Relaxed structures: Sr2H2ClBr

Hydrostatic pressure was applied to Sr2H2ClBr. The atoms and the lattice relaxed at each pressure.

Sr2H2ClBr (P4mm), at 4 GPa, relaxed in PBEsol (VASP):
{"group": "P4mm", "cell": {"a": 4.028, "c": 6.783}, "sites": [["Br", "1a", 0, 0, 0.3524], ["Cl", "1b", 0.5, 0.5, 0.6555], ["H", "2c", 0, 0.5, 0.9987], ["Sr", "1a", 0, 0, 0.8023], ["Sr", "1b", 0.5, 0.5, 0.1922]]}

Sr2H2ClBr (P4mm), at 8 GPa, relaxed in PBEsol (VASP):
{"group": "P4mm", "cell": {"a": 3.962, "c": 6.59}, "sites": [["Br", "1a", 0, 0, 0.3512], ["Cl", "1b", 0.5, 0.5, 0.6552], ["H", "2c", 0, 0.5, 0.9988], ["Sr", "1a", 0, 0, 0.8032], ["Sr", "1b", 0.5, 0.5, 0.1928]]}

Sr2H2ClBr (P4mm), at 12 GPa, relaxed in PBEsol (VASP):
{"group": "P4mm", "cell": {"a": 3.91, "c": 6.437}, "sites": [["Br", "1a", 0, 0, 0.3499], ["Cl", "1b", 0.5, 0.5, 0.6556], ["H", "2c", 0, 0.5, 0.9989], ["Sr", "1a", 0, 0, 0.8041], ["Sr", "1b", 0.5, 0.5, 0.1926]]}

Sr2H2ClBr (P4mm), at 16 GPa, relaxed in PBEsol (VASP):
{"group": "P4mm", "cell": {"a": 3.866, "c": 6.31}, "sites": [["Br", "1a", 0, 0, 0.3488], ["Cl", "1b", 0.5, 0.5, 0.6562], ["H", "2c", 0, 0.5, 0.9989], ["Sr", "1a", 0, 0, 0.805], ["Sr", "1b", 0.5, 0.5, 0.1922]]}
